Relaxed structures: Sc4InAl

The outermost plane of Al on both faces of a (11-20) film of Sc4InAl was replaced by Ga, Ge or Cd. The film has 18 atoms in its cell. They relaxed, at the in-plane lattice that an earlier step gave it.

A (11-20) film of Sc4InAl, about 7 Å thick, relaxed in PBEsol:
18
Lattice="6.1533 0 0 0 8.5229 0 0 0 17.9208" pbc="T T F"
Sc 3.077 1.503 6.381
Sc 0 4.173 6.411
In 3.077 4.412 6.434
Al 0 1.298 6.598
Sc 1.528 7.119 6.617
Sc 4.625 7.119 6.617
In 3.077 0.094 8.96
Sc 1.497 2.829 8.96
Sc 4.656 2.829 8.96
Al 0 5.569 8.96
Sc 3.077 5.743 8.96
Sc 0 8.393 8.96
Al 0 1.298 11.323
Sc 1.528 7.119 11.304
Sc 4.625 7.119 11.304
Sc 3.077 1.503 11.539
Sc 0 4.173 11.51
In 3.077 4.412 11.486

A (11-20) film of Sc4InAl, about 7 Å thick, with Ga for the outermost Al, relaxed in PBEsol:
18
Lattice="6.1533 0 0 0 8.5229 0 0 0 18.1575" pbc="T T F"
Sc 3.077 1.534 6.512
Sc 0 4.09 6.521
In 3.077 4.441 6.537
Sc 1.529 7.145 6.741
Sc 4.624 7.145 6.741
Ga 0 1.284 6.776
In 3.077 0.092 9.079
Sc 1.497 2.826 9.079
Sc 4.657 2.826 9.079
Al 0 5.552 9.079
Sc 3.077 5.739 9.079
Sc 0 8.394 9.079
Ga 0 1.284 11.382
Sc 1.529 7.145 11.416
Sc 4.624 7.145 11.416
Sc 3.077 1.534 11.645
Sc 0 4.09 11.636
In 3.077 4.441 11.621

A (11-20) film of Sc4InAl, about 7 Å thick, with Ge for the outermost Al, relaxed in PBEsol:
18
Lattice="6.1533 0 0 0 8.5229 0 0 0 18.1575" pbc="T T F"
Sc 3.077 1.556 6.535
Sc 0 4.075 6.51
In 3.077 4.455 6.508
Sc 1.542 7.15 6.739
Sc 4.611 7.15 6.739
Ge 0 1.335 6.842
In 3.077 0.062 9.079
Sc 1.47 2.817 9.079
Sc 4.683 2.817 9.079
Al 0 5.509 9.079
Sc 3.077 5.707 9.079
Sc 0 8.352 9.079
Ge 0 1.335 11.316
Sc 1.542 7.15 11.418
Sc 4.611 7.15 11.418
Sc 3.077 1.556 11.623
Sc 0 4.075 11.647
In 3.077 4.455 11.649

A (11-20) film of Sc4InAl, about 7 Å thick, with Cd for the outermost Al, relaxed in PBEsol:
18
Lattice="6.1533 0 0 0 8.5229 0 0 0 18.1575" pbc="T T F"
Sc 3.077 1.496 6.468
Sc 0 4.196 6.538
Cd 0 1.256 6.639
In 3.077 4.4 6.571
Sc 1.525 7.068 6.746
Sc 4.628 7.068 6.746
In 3.077 0.137 9.079
Sc 1.53 2.901 9.079
Sc 4.623 2.901 9.079
Al 0 5.6 9.079
Sc 3.077 5.783 9.079
Sc 0 8.418 9.079
Sc 1.525 7.068 11.411
Sc 4.628 7.068 11.411
Cd 0 1.256 11.518
Sc 0 4.196 11.62
In 3.077 4.4 11.586
Sc 3.077 1.496 11.689
